Orthorhombic Mg3Zn2S2Te3 from first principles

This crystal was modelled from Cd3Zn2S2Te3 (Imm2; itself made from CdTe by substitution) by replacing Cd by Mg.

Method
Our DFT code relaxed the cell in r2SCAN, with our DFT code's soft PAW datasets, plane waves to 500 eV, Gaussian smearing of 0.02 eV. That geometry also served for the hybrid HSE06 (our DFT code) and r2SCAN+SOC (our DFT code). A copy was also relaxed with PBEsol (VASP).

Computing times, on virtual CPUs of a shared AMD EPYC server
Method | k-points | One run
r2SCAN (our DFT code) | 6×6×6 | 2 min on 1 CPU
r2SCAN (VASP) | 6×6×6 | not given
PBEsol (VASP) | 6×6×6 | not given
r2SCAN+SOC (our DFT code) | 6×6×6 | 2.6 min on 2 CPUs
HSE06 (our DFT code) | 3×3×3 | 41 s on 2 CPUs
HISS (our DFT code) | 3×3×3 | 47 s on 2 CPUs
One run is the wall time to compute the 10-atom cell from scratch, at fixed geometry with those k-points, plus any analysis of its bands, orbitals and charges, which differs between methods.

The formation energy's elemental references include the S8 molecule.

Structure
Orthorhombic, Imm2 (No. 44), with a = 4.274 Å, b = 4.277 Å, c = 29.724 Å
S 2b (0, 1/2, 0.3632), 2b (1/2, 0, 0.4394)
Zn 2a (0, 0, 0.4013), 2a (0, 0, 0.5926)
Mg 2a (0, 0, 0.9823), 2a (0, 0, 0.8202), 2a (0, 0, 0.2035)
Te 2b (1/2, 0, 0.2619), 2b (0, 1/2, 0.1447), 2b (1/2, 0, 0.0407)

Properties
Method | Band gap (eV) | Formation energy (eV/atom) | Volume per atom (Å³) | Harmonic-mean electron mass (m_e)
r2SCAN | 1.94 | −1.008 | 27.17 | 0.227
HSE06 | 2.39 | n/a | n/a | n/a
PBEsol | 1.39 | −0.797 | 26.77 | 0.174
r2SCAN+SOC | 1.68 | n/a | n/a | n/a

In r2SCAN the gap is direct; the valence edge is mainly Te p.

Stability
At 0 K, the machine-learned potential PET-MAD-S 1.6 finds no imaginary vibration in a supercell of 40 atoms.